Relaxed structures: InTe

A uniaxial stress strained InTe along [11-20]. Positive strain is tensile. The atoms and the rest of the lattice relaxed, so that the only stress is the imposed one.

InTe (P63/mmc), -0.8% uniaxial strain along [11-20], relaxed in PBE+D3(BJ):
{"group": "Cmcm", "cell": {"a": 4.28, "b": 7.489, "c": 17.611}, "sites": [["In", "8f", 0, 0.3333, 0.1708], ["Te", "8f", 0, 0.3347, 0.5908]]}

InTe (P63/mmc), +0.8% uniaxial strain along [11-20], relaxed in PBE+D3(BJ):
{"group": "Cmcm", "cell": {"a": 4.349, "b": 7.457, "c": 17.548}, "sites": [["In", "8f", 0, 0.3334, 0.6705], ["Te", "8f", 0, 0.332, 0.0909]]}

InTe (P63/mmc), +1.6% uniaxial strain along [11-20], relaxed in PBE+D3(BJ):
{"group": "Cmcm", "cell": {"a": 4.384, "b": 7.44, "c": 17.515}, "sites": [["In", "8f", 0, 0.3334, 0.6703], ["Te", "8f", 0, 0.3306, 0.091]]}

InTe (P63/mmc), +1.6% uniaxial strain along [11-20], other dimensions held, relaxed in PBE+D3(BJ):
{"group": "Cmcm", "cell": {"a": 4.384, "b": 7.473, "c": 17.58}, "sites": [["In", "8f", 0, 0.3334, 0.6705], ["Te", "8f", 0, 0.3312, 0.0917]]}
